Trigonal TaNb3S8 from first principles

This crystal was derived from TaS2 (P-3m1) by replacing 75% of the Ta by Nb in an ordered pattern.

r2SCAN+D3(BJ): meta-GGA DFT (our DFT code), gave the structure
rVV10: plane-wave DFT (our DFT code), relaxed for itself

Computing times, on virtual CPUs of a shared Intel Xeon (Granite Rapids) server
Method | k-points | One run
r2SCAN+D3(BJ) (our DFT code) | 5×5×5 | 64 s on 1 CPU
rVV10 (our DFT code) | 5×5×5 | 40 s on 1 CPU
r2SCAN (VASP) | 5×5×5 | not given
One run is the wall time to compute the 12-atom cell from scratch, at fixed geometry with those k-points, plus any analysis of its bands, orbitals and charges, which differs between methods.

The formation energy's elemental references include the S8 molecule. The density of states is a broadened average over interpolated bands, and can be 20% or more from the value at the Fermi level itself.

The crystal is trigonal, P-3m1 (No. 164), with a = 6.742 Å, c = 5.905 Å. Its sites are S 6i (0.1655, 0.3311, 0.258), 2d (2/3, 1/3, 0.259); Nb 3e (0, 1/2, 0); Ta 1a (0, 0, 0).

At 0 K, r2SCAN+D3(BJ) finds no imaginary vibration at the zone centre.

Property | r2SCAN+D3(BJ) | rVV10
Formation energy (eV/atom) | −1.260 | −1.147
Volume per atom (Å³) | 19.37 | 19.96
Bulk modulus (GPa) | n/a | 46
Density of states within 0.4 eV of E_F (states/eV per atom) | 0.50 | 0.54
Shear modulus (GPa) | n/a | 30

It has no band gap in r2SCAN+D3(BJ), and the states at the Fermi level are mainly Nb d and S p.